Relaxed structures: BaWAs3

Hydrostatic pressure was applied to BaWAs3. The atoms and the lattice relaxed at each pressure.

BaWAs3 (C2/m), relaxed in HSE06:
{"group": "C2/m", "cell": {"a": 17.106, "b": 4.586, "c": 7.39, "beta": 98.14}, "sites": [["As", "4i", 0.0309, 0.5, 0.8532], ["As", "4i", 0.2085, 0.5, 0.5355], ["As", "4i", 0.2281, 0, 0.8859], ["Ba", "4i", 0.1116, 0, 0.2222], ["W", "4i", 0.1688, 0.5, 0.8307]]}

BaWAs3 (C2/m), at 1.5 GPa, relaxed in r2SCAN:
{"group": "C2/m", "cell": {"a": 16.997, "b": 4.563, "c": 7.328, "beta": 98.73}, "sites": [["As", "4i", 0.0297, 0.5, 0.8498], ["As", "4i", 0.2069, 0.5, 0.5294], ["As", "4i", 0.2277, 0, 0.8829], ["Ba", "4i", 0.1114, 0, 0.2232], ["W", "4i", 0.1679, 0.5, 0.8278]]}

BaWAs3 (C2/m), at 1.5 GPa, relaxed in PBEsol:
{"group": "C2/m", "cell": {"a": 16.905, "b": 4.491, "c": 7.202, "beta": 99.49}, "sites": [["As", "4i", 0.0281, 0.5, 0.8475], ["As", "4i", 0.2079, 0.5, 0.5225], ["As", "4i", 0.2299, 0, 0.876], ["Ba", "4i", 0.113, 0, 0.214], ["W", "4i", 0.1666, 0.5, 0.8247]]}

BaWAs3 (C2/m), at 1.5 GPa, relaxed in HSE06:
{"group": "C2/m", "cell": {"a": 17.038, "b": 4.56, "c": 7.22, "beta": 98.57}, "sites": [["As", "4i", 0.029, 0.5, 0.8486], ["As", "4i", 0.2087, 0.5, 0.5303], ["As", "4i", 0.2281, 0, 0.8832], ["Ba", "4i", 0.1111, 0, 0.2241], ["W", "4i", 0.1675, 0.5, 0.8291]]}

BaWAs3 (C2/m), at 3 GPa, relaxed in r2SCAN (doubtful: two programs disagree under PBEsol):
{"group": "C2/m", "cell": {"a": 16.936, "b": 4.541, "c": 7.18, "beta": 99.1}, "sites": [["As", "4i", 0.0282, 0.5, 0.8456], ["As", "4i", 0.2072, 0.5, 0.5253], ["As", "4i", 0.2277, 0, 0.8805], ["Ba", "4i", 0.1109, 0, 0.2242], ["W", "4i", 0.1668, 0.5, 0.8264]]}

BaWAs3 (C2/m), at 3 GPa, relaxed in PBEsol (doubtful: two programs disagree under PBEsol):
{"group": "C2/m", "cell": {"a": 16.838, "b": 4.471, "c": 7.062, "beta": 100.0}, "sites": [["As", "4i", 0.0262, 0.5, 0.8425], ["As", "4i", 0.2079, 0.5, 0.5187], ["As", "4i", 0.2298, 0, 0.8736], ["Ba", "4i", 0.1126, 0, 0.2144], ["W", "4i", 0.1653, 0.5, 0.8229]]}

BaWAs3 (C2/m), at 3 GPa, relaxed in HSE06:
{"group": "C2/m", "cell": {"a": 16.971, "b": 4.535, "c": 7.083, "beta": 98.93}, "sites": [["As", "4i", 0.0275, 0.5, 0.8449], ["As", "4i", 0.209, 0.5, 0.5263], ["As", "4i", 0.2282, 0, 0.8809], ["Ba", "4i", 0.1108, 0, 0.225], ["W", "4i", 0.1664, 0.5, 0.8275]]}

BaWAs3 (C2/m), at 4.5 GPa, relaxed in r2SCAN (doubtful: two programs disagree under PBEsol):
{"group": "C2/m", "cell": {"a": 16.879, "b": 4.519, "c": 7.056, "beta": 99.45}, "sites": [["As", "4i", 0.0269, 0.5, 0.8418], ["As", "4i", 0.2076, 0.5, 0.5217], ["As", "4i", 0.2278, 0, 0.8783], ["Ba", "4i", 0.1105, 0, 0.2245], ["W", "4i", 0.1659, 0.5, 0.825]]}

BaWAs3 (C2/m), at 4.5 GPa, relaxed in PBEsol (doubtful: two programs disagree under PBEsol):
{"group": "C2/m", "cell": {"a": 16.775, "b": 4.452, "c": 6.945, "beta": 100.5}, "sites": [["As", "4i", 0.0246, 0.5, 0.8384], ["As", "4i", 0.2079, 0.5, 0.5154], ["As", "4i", 0.2298, 0, 0.8714], ["Ba", "4i", 0.1123, 0, 0.214], ["W", "4i", 0.1641, 0.5, 0.8212]]}

BaWAs3 (C2/m), at 4.5 GPa, relaxed in HSE06:
{"group": "C2/m", "cell": {"a": 16.913, "b": 4.512, "c": 6.963, "beta": 99.32}, "sites": [["As", "4i", 0.0263, 0.5, 0.8413], ["As", "4i", 0.2092, 0.5, 0.5227], ["As", "4i", 0.2283, 0, 0.8785], ["Ba", "4i", 0.1104, 0, 0.2252], ["W", "4i", 0.1655, 0.5, 0.8261]]}
